Computed properties of HfNiGe2Si2 (C2)

This crystal was built from TiNiGe2Si2 (C2; itself made from TiSi2 by substitution) by replacing Ti by Hf.

PBEsol: plane-wave DFT, gave the structure
PET-OMat-S: machine-learned potential, relaxed for itself
r2SCAN: meta-GGA DFT, relaxed for itself

Computing times, on virtual CPUs of a shared Intel Xeon (Granite Rapids) server
Method | k-points | One run
PBEsol | 10×10×9 | 3.6 min on 2 CPUs
r2SCAN | 10×10×9 | 2 min on 2 CPUs
PET-OMat-S | n/a | under 1 s on 1 CPU
One run is the wall time to compute the 6-atom cell from scratch, at fixed geometry with those k-points, plus any analysis of its bands, orbitals and charges, which differs between methods.

A machine-learned potential finds that this structure, once disturbed, distorts and gains at least 96 meV per atom. The density of states is a broadened average over interpolated bands, and can be 20% or more from the value at the Fermi level itself. The properties listed below are for a state with no moment on Ni.

Monoclinic, C2 (No. 5), with a = 5.029 Å, b = 8.150 Å, c = 5.073 Å, β = 118.6°
Si 2a (0, 0.816, 0), 2b (0, 0.587, 1/2)
Hf 2b (0, 0.256, 1/2)
Ni 2a (0, 0.513, 0)
Ge 2a (0, 0.161, 0), 2b (0, 0.917, 1/2)

Formation energy (eV/atom): PBEsol gives −0.148, PET-OMat-S gives −0.077, r2SCAN gives 0.030
Volume per atom (Å³): PBEsol gives 15.21, PET-OMat-S gives 15.72, r2SCAN gives 15.48
Density of states at E_F (states/eV per atom): PBEsol gives 0.50, r2SCAN gives 0.46

It has no band gap in PBEsol.

At 0 K, PET-OMat-S finds it unstable, with imaginary vibration at the zone centre (down to 37i cm⁻¹).